Relaxed structures: WC

In WC, one C atom in 18 was replaced by N, P or Cl. All runs used one cell of 36 atoms, in which the atoms and the lattice relaxed.

N substituting for C in WC (P-6m2), 1 in 18, relaxed in PBEsol (VASP):
{"group": "R3m", "cell": {"a": 8.699, "c": 16.973}, "sites": [["C", "3a", 0, 0, 0.0274], ["C", "3a", 0, 0, 0.1944], ["C", "3a", 0, 0, 0.3611], ["C", "3a", 0, 0, 0.5278], ["C", "3a", 0, 0, 0.6947], ["C", "18c", 0.0003, 0.3335, 0.5278], ["C", "18c", 0.0005, 0.3337, 0.3611], ["N", "3a", 0, 0, 0.8611], ["W", "9b", 0.2221, 0.4441, 0.6113], ["W", "9b", 0.2221, 0.4443, 0.7778], ["W", "9b", 0.2222, 0.1111, 0.6111], ["W", "9b", 0.2222, 0.4444, 0.4442], ["W", "9b", 0.2222, 0.4444, 0.1111], ["W", "9b", 0.2222, 0.1111, 0.2778]]}

N substituting for C in WC (P-6m2), 1 in 18, relaxed in r2SCAN (VASP):
{"group": "R3m", "cell": {"a": 8.719, "c": 16.996}, "sites": [["C", "3a", 0, 0, 0.0281], ["C", "3a", 0, 0, 0.3607], ["C", "3a", 0, 0, 0.5277], ["C", "3a", 0, 0, 0.6945], ["C", "3a", 0, 0, 0.8611], ["C", "18c", 0.0004, 0.3336, 0.8611], ["C", "18c", 0.0005, 0.3337, 0.6944], ["N", "3a", 0, 0, 0.1945], ["W", "9b", 0.222, 0.444, 0.9447], ["W", "9b", 0.2221, 0.4443, 0.7775], ["W", "9b", 0.2221, 0.4443, 0.1111], ["W", "9b", 0.2222, 0.4444, 0.4445], ["W", "9b", 0.2222, 0.1111, 0.6111], ["W", "9b", 0.2222, 0.1111, 0.9444]]}

P substituting for C in WC (P-6m2), 1 in 18, relaxed in PBEsol (VASP):
{"group": "R3m", "cell": {"a": 8.766, "c": 17.115}, "sites": [["C", "3a", 0, 0, 0.0288], ["C", "3a", 0, 0, 0.1945], ["C", "3a", 0, 0, 0.3603], ["C", "3a", 0, 0, 0.5276], ["C", "3a", 0, 0, 0.6943], ["C", "18c", 0.0021, 0.335, 0.1944], ["C", "18c", 0.0023, 0.3348, 0.0278], ["P", "3a", 0, 0, 0.8612], ["W", "9b", 0.2169, 0.4338, 0.4415], ["W", "9b", 0.217, 0.4341, 0.6143], ["W", "9b", 0.2218, 0.1109, 0.4445], ["W", "9b", 0.2221, 0.111, 0.6106], ["W", "9b", 0.2221, 0.4443, 0.9442], ["W", "9b", 0.2222, 0.4444, 0.7784]]}

P substituting for C in WC (P-6m2), 1 in 18, relaxed in r2SCAN (VASP):
{"group": "R3m", "cell": {"a": 8.789, "c": 17.136}, "sites": [["C", "3a", 0, 0, 0.0276], ["C", "3a", 0, 0, 0.3622], ["C", "3a", 0, 0, 0.5278], ["C", "3a", 0, 0, 0.6935], ["C", "3a", 0, 0, 0.8609], ["C", "18c", 0.0022, 0.3347, 0.3611], ["C", "18c", 0.0023, 0.335, 0.5278], ["P", "3a", 0, 0, 0.1946], ["W", "9b", 0.2169, 0.4338, 0.7749], ["W", "9b", 0.217, 0.434, 0.9475], ["W", "9b", 0.2218, 0.1109, 0.7778], ["W", "9b", 0.2221, 0.111, 0.944], ["W", "9b", 0.2221, 0.1111, 0.445], ["W", "9b", 0.2222, 0.4444, 0.2776]]}

Cl substituting for C in WC (P-6m2), 1 in 18, relaxed in PBEsol (VASP):
{"group": "R3m", "cell": {"a": 8.763, "c": 17.086}, "sites": [["C", "3a", 0, 0, 0.0279], ["C", "3a", 0, 0, 0.1942], ["C", "3a", 0, 0, 0.3602], ["C", "3a", 0, 0, 0.5278], ["C", "3a", 0, 0, 0.6953], ["C", "18c", 0.0019, 0.3351, 0.0277], ["C", "18c", 0.0022, 0.3354, 0.1944], ["Cl", "3a", 0, 0, 0.8614], ["W", "9b", 0.2168, 0.4337, 0.6146], ["W", "9b", 0.2169, 0.4337, 0.4412], ["W", "9b", 0.2217, 0.1108, 0.4444], ["W", "9b", 0.222, 0.111, 0.6107], ["W", "9b", 0.2221, 0.4442, 0.7783], ["W", "9b", 0.2222, 0.4443, 0.9442]]}

Cl substituting for C in WC (P-6m2), 1 in 18, relaxed in r2SCAN (VASP):
{"group": "R3m", "cell": {"a": 8.787, "c": 17.114}, "sites": [["C", "3a", 0, 0, 0.0287], ["C", "3a", 0, 0, 0.3613], ["C", "3a", 0, 0, 0.5275], ["C", "3a", 0, 0, 0.6934], ["C", "3a", 0, 0, 0.8611], ["C", "18c", 0.0019, 0.3351, 0.3611], ["C", "18c", 0.0023, 0.3354, 0.5278], ["Cl", "3a", 0, 0, 0.1947], ["W", "9b", 0.2165, 0.433, 0.9481], ["W", "9b", 0.2166, 0.4331, 0.7743], ["W", "9b", 0.2217, 0.1108, 0.7778], ["W", "9b", 0.222, 0.111, 0.944], ["W", "9b", 0.2221, 0.4443, 0.1116], ["W", "9b", 0.2222, 0.4444, 0.2775]]}
